Relaxed structures: Ga5AlP4As2

In Ga5AlP4As2, every Al atom was replaced by In or Sb. Each began in the structure of Ga5AlP4As2, and the atoms and the lattice relaxed within its symmetry.

Ga5SbP4As2 (Cm), held on the lattice of Ga5AlP4As2, relaxed in PBEsol (VASP):
{"group": "Cm", "cell": {"a": 16.98, "b": 3.9, "c": 7.803, "beta": 103.27}, "sites": [["As", "2a", 0.0799, 0.5, 0.0267], ["As", "2a", 0.2669, 0, 0.8858], ["Ga", "2a", 0.02, 0, 0.5199], ["Ga", "2a", 0.1633, 0.5, 0.3254], ["Ga", "2a", 0.179, 0.5, 0.8414], ["Ga", "2a", 0.3321, 0, 0.6372], ["Ga", "2a", 0.3365, 0, 0.1985], ["P", "2a", 0.0961, 0.5, 0.5543], ["P", "2a", 0.2397, 0, 0.3659], ["P", "2a", 0.4084, 0.5, 0.6403], ["P", "2a", 0.4131, 0.5, 0.2732], ["Sb", "2a", 0.465, 0.5, 0.9815]]}
